Computed properties of K2PbSTe (P21/m)

K2PbSTe was built from K2PbSSe (P21/m) by replacing Se by Te.

Our DFT code relaxed the cell in r2SCAN, with our DFT code's soft PAW datasets, plane waves to 500 eV, Gaussian smearing of 0.02 eV. That geometry also served for G0W0@HSE06 (VASP). A copy was also relaxed with PBEsol (our DFT code).

Computing times, on virtual CPUs of a shared Intel Xeon server
Method | k-points | One run
r2SCAN (our DFT code) | 3×6×3 | 2.1 min on 2 CPUs
PBEsol (our DFT code) | 3×6×3 | 1.6 min on 1 CPU
r2SCAN+rVV10 (VASP) | 3×6×3 | not given
mTASK (VASP) | 3×6×3 | not given
r2SCANh+SOC (our DFT code) | 2×3×2 | 5.6 min on 6 CPUs
HSE06 (VASP) | 2×3×2 | not given
G0W0@HSE06 (VASP) | 1×3×1 | not given
evGW0@r2SCAN (VASP) | 1×3×1 | not given
One run is the wall time to compute the 10-atom cell from scratch, at fixed geometry with those k-points, plus any analysis of its bands, orbitals and charges, which differs between methods.

The G0W0@HSE06 k-mesh misses a band edge, which was reached by a step of 0.22 eV along the r2SCAN bands. Spin-orbit coupling is left out of the properties listed below, though the crystal holds Pb and Te. The formation energy's elemental references include the S8 molecule.

The crystal is monoclinic (P21/m). Its primitive cell in JSON:
{"lattice_angstrom": [[9.108, 0.0, -0.0946], [0.0, 4.535, 0.0], [-2.3466, 0.0, 9.5128]], "species": ["S", "S", "K", "K", "K", "K", "Te", "Te", "Pb", "Pb"], "fractional": [[0.7851, 0.75, 0.3501], [0.2149, 0.25, 0.6499], [0.1349, 0.75, 0.404], [0.8651, 0.25, 0.596], [0.2873, 0.75, 0.883], [0.7127, 0.25, 0.117], [0.66, 0.75, 0.8236], [0.34, 0.25, 0.1764], [0.5084, 0.75, 0.3661], [0.4916, 0.25, 0.6339]]}

At 0 K, r2SCAN finds no imaginary vibration at the zone centre.

Method | Band gap (eV) | Formation energy (eV/atom) | Volume per atom (Å³) | Mean static permittivity
r2SCAN | 1.43 | −1.018 | 39.19 | 9.3
G0W0@HSE06 | 2.25 | n/a | n/a | n/a
PBEsol | 1.15 | −0.821 | 37.99 | 10.1

In r2SCAN the gap is indirect; the valence edge is mainly Te p and S p. The self-consistent evGW0@r2SCAN in the program VASP gives a band gap of 2.18 eV.